LiAlSe2 (P-4m2)

LiAlSe2 was modelled from LiGaSe2 (P-4m2) by replacing Ga by Al.

The geometry is from r2SCAN (VASP, 520 eV cutoff) under symmetry constraints. Values from the hybrid HSE06 (VASP) follow a separate relaxation.

Computing times, on virtual CPUs of a shared Intel Xeon server
Method | k-points | One run
r2SCAN (VASP) | 7×7×5 | not given
r2SCAN+D3(BJ) (GPAW) | 7×7×5 | 67 s on 2 CPUs
LMBJ (VASP) | 7×7×5 | not given
r2SCAN50 (VASP) | 4×4×3 | not given
HSE06 (VASP) | 4×4×3 | not given
One run is the wall time to compute the 4-atom cell from scratch, at fixed geometry with those k-points, plus any analysis of its bands, orbitals and charges, which differs between methods. Semilocal runs correct the energies, forces and stresses of r2SCAN50 (VASP) and HSE06 (VASP) for a coarse k-mesh, and a single run's time leaves them out.

A mobility here is the drift mobility that phonons alone allow, with no impurities, defects or alloy disorder; a Hall mobility can be 0.6 to 2 times that. It is from the Boltzmann equation at the r2SCAN geometry, with bands fitted to a separate HSE06 run and spin–orbit coupling added. The phonons and couplings are PBEsol's, as the program for them takes no meta-GGA. The phonons are adjusted to match the speeds of sound and zone-centre vibrations of r2SCAN (VASP), and PBEsol's permittivity is lowered by a rule tuned to measured ones. In tests with r2SCAN the mobility was 0.7 to 1.2 times the highest measured one for the purest crystals (Si, Ge, GaAs and InP). Across 33 crystals this ratio was typically 1.3, as it was with PBEsol, and between 0.8 and 5 in four cases out of five. A change of under about 10% can be numerical. For holes, two kinds of valley lie so close in energy that HSE06's usual error could change the mobility greatly. The HSE06 k-mesh is coarse, which can put its gap about 0.05 eV off.

Property | Method and value
Band gap (eV) | r2SCAN gives 2.85, HSE06 gives 3.29
Formation energy (eV/atom) | r2SCAN gives −1.255, HSE06 gives −1.224
Volume per atom (Å³) | r2SCAN gives 22.81, HSE06 gives 22.84
Electron mobility at 300 K (mean over directions), in cm²/(V s) | r2SCAN gives 370

In r2SCAN the gap is indirect; the valence edge is mainly Se p; the conduction edge is mainly Se s and Al s. r2SCAN50 typically makes a semiconductor's gap 2.2 eV too wide. The hybrid r2SCAN50 in the program VASP disagrees on the band gap, giving 5.98 eV.

A sample of this composition has been made, with a cell that fits Pna21 (Jomaa, 2023).

At 0 K, r2SCAN finds no imaginary vibration at the zone centre.

{"space_group": "P-4m2 (No. 115)", "abc_angstrom": [3.888, 3.888, 6.036], "angles": [90, 90, 90], "sites": [["Li", "1a", 0, 0, 0], ["Al", "1c", 0.5, 0.5, 0.5], ["Se", "2g", 0, 0.5, 0.265]]}